Relaxed structures: LaCl3

Films of LaCl3 were cut with (0001) or (10-10) faces. Each has the bulk's composition, and bare surfaces. The in-plane lattice was held at the bulk's, and all atoms relaxed.

The (0001) surface of LaCl3 (P63/m), 8.8 Å film, relaxed in PBE (Quantum ESPRESSO):
16
Lattice="7.6044 0 0 -3.8022 6.5856 0 0 0 19.5707" pbc="T T F"
Cl -1.124 2.666 6.262
Cl 2.055 4.279 6.262
Cl -0.931 6.226 6.262
La 3.802 2.195 6.861
La 0 4.39 8.346
Cl 4.981 0.519 8.797
Cl 1.761 2.012 8.797
Cl 4.664 4.054 8.797
Cl -0.862 2.531 10.774
Cl 2.041 4.573 10.774
Cl -1.179 6.066 10.774
La 3.802 2.195 11.225
La 0 4.39 12.71
Cl 4.733 0.36 13.308
Cl 1.747 2.306 13.308
Cl 4.926 3.919 13.308

The (10-10) surface of LaCl3 (P63/m), 13.2 Å film, relaxed in PBE (Quantum ESPRESSO):
16
Lattice="4.3796 0 0 0 7.6044 0 0 0 25.0262" pbc="T T F"
Cl 1.095 2.966 6.511
Cl 1.095 5.859 7.928
La 3.285 3.788 8.188
Cl 3.285 0.874 8.492
Cl 1.095 2.991 10.01
La 1.095 0.024 10.311
Cl 3.285 5.645 10.502
Cl 3.285 1.15 11.948
Cl 1.095 6.455 13.078
Cl 1.095 1.959 14.524
La 3.285 7.58 14.715
Cl 3.285 4.613 15.016
Cl 1.095 6.731 16.534
La 1.095 3.817 16.838
Cl 3.285 1.745 17.098
Cl 3.285 4.639 18.515
